Relaxed structures: Bi2O2Se

A uniaxial stress strained Bi2O2Se along [100]. Positive strain is tensile. The atoms and the rest of the lattice relaxed, so that the only stress is the imposed one.

Bi2O2Se (I4/mmm), relaxed in HSE06 (VASP):
{"group": "I4/mmm", "cell": {"a": 3.876, "c": 12.245}, "sites": [["Bi", "4e", 0, 0, 0.3526], ["O", "4d", 0, 0.5, 0.25], ["Se", "2a", 0, 0, 0]]}

Bi2O2Se (I4/mmm), -0.8% uniaxial strain along [100], relaxed in HSE06 (VASP):
{"group": "Immm", "cell": {"a": 3.845, "b": 3.889, "c": 12.265}, "sites": [["Bi", "4i", 0, 0, 0.3527], ["O", "4j", 0, 0.5, 0.2506], ["Se", "2a", 0, 0, 0]]}

Bi2O2Se (I4/mmm), -0.8% uniaxial strain along [100], relaxed in PBEsol (Quantum ESPRESSO):
{"group": "Immm", "cell": {"a": 3.846, "b": 3.89, "c": 12.172}, "sites": [["Bi", "4i", 0, 0, 0.3546], ["O", "4j", 0, 0.5, 0.2507], ["Se", "2a", 0, 0, 0]]}

Bi2O2Se (I4/mmm), -0.8% uniaxial strain along [100], relaxed in r2SCAN (VASP):
{"group": "Immm", "cell": {"a": 3.865, "b": 3.909, "c": 12.31}, "sites": [["Bi", "4i", 0, 0, 0.3529], ["O", "4j", 0, 0.5, 0.2506], ["Se", "2a", 0, 0, 0]]}

Bi2O2Se (I4/mmm), -1.6% uniaxial strain along [100], relaxed in HSE06 (VASP):
{"group": "Immm", "cell": {"a": 3.814, "b": 3.901, "c": 12.285}, "sites": [["Bi", "4i", 0, 0, 0.3528], ["O", "4j", 0, 0.5, 0.2512], ["Se", "2a", 0, 0, 0]]}

Bi2O2Se (I4/mmm), -1.6% uniaxial strain along [100], relaxed in PBEsol (Quantum ESPRESSO):
{"group": "Immm", "cell": {"a": 3.815, "b": 3.903, "c": 12.194}, "sites": [["Bi", "4i", 0, 0, 0.3547], ["O", "4j", 0, 0.5, 0.2515], ["Se", "2a", 0, 0, 0]]}

Bi2O2Se (I4/mmm), -1.6% uniaxial strain along [100], relaxed in r2SCAN (VASP):
{"group": "Immm", "cell": {"a": 3.834, "b": 3.921, "c": 12.332}, "sites": [["Bi", "4i", 0, 0, 0.353], ["O", "4j", 0, 0.5, 0.2513], ["Se", "2a", 0, 0, 0]]}

Bi2O2Se (I4/mmm), -2.4% uniaxial strain along [100], relaxed in HSE06 (VASP):
{"group": "Immm", "cell": {"a": 3.783, "b": 3.914, "c": 12.307}, "sites": [["Bi", "4i", 0, 0, 0.3529], ["O", "4j", 0, 0.5, 0.2518], ["Se", "2a", 0, 0, 0]]}

Bi2O2Se (I4/mmm), -2.4% uniaxial strain along [100], relaxed in PBEsol (Quantum ESPRESSO):
{"group": "Immm", "cell": {"a": 3.784, "b": 3.916, "c": 12.216}, "sites": [["Bi", "4i", 0, 0, 0.3548], ["O", "4j", 0, 0.5, 0.2522], ["Se", "2a", 0, 0, 0]]}

Bi2O2Se (I4/mmm), -2.4% uniaxial strain along [100], relaxed in r2SCAN (VASP):
{"group": "Immm", "cell": {"a": 3.803, "b": 3.934, "c": 12.354}, "sites": [["Bi", "4i", 0, 0, 0.3531], ["O", "4j", 0, 0.5, 0.252], ["Se", "2a", 0, 0, 0]]}

Bi2O2Se (I4/mmm), -2.4% uniaxial strain along [100], other dimensions held, relaxed in HSE06 (VASP):
{"group": "Immm", "cell": {"a": 3.783, "b": 3.876, "c": 12.248}, "sites": [["Bi", "4i", 0, 0, 0.3536], ["O", "4j", 0, 0.5, 0.2514], ["Se", "2a", 0, 0, 0]]}

Bi2O2Se (I4/mmm), -2.4% uniaxial strain along [100], other dimensions held, relaxed in PBEsol (Quantum ESPRESSO):
{"group": "Immm", "cell": {"a": 3.784, "b": 3.877, "c": 12.149}, "sites": [["Bi", "4i", 0, 0, 0.3556], ["O", "4j", 0, 0.5, 0.2516], ["Se", "2a", 0, 0, 0]]}

Bi2O2Se (I4/mmm), -2.4% uniaxial strain along [100], other dimensions held, relaxed in r2SCAN (VASP):
{"group": "Immm", "cell": {"a": 3.803, "b": 3.896, "c": 12.289}, "sites": [["Bi", "4i", 0, 0, 0.3538], ["O", "4j", 0, 0.5, 0.2514], ["Se", "2a", 0, 0, 0]]}
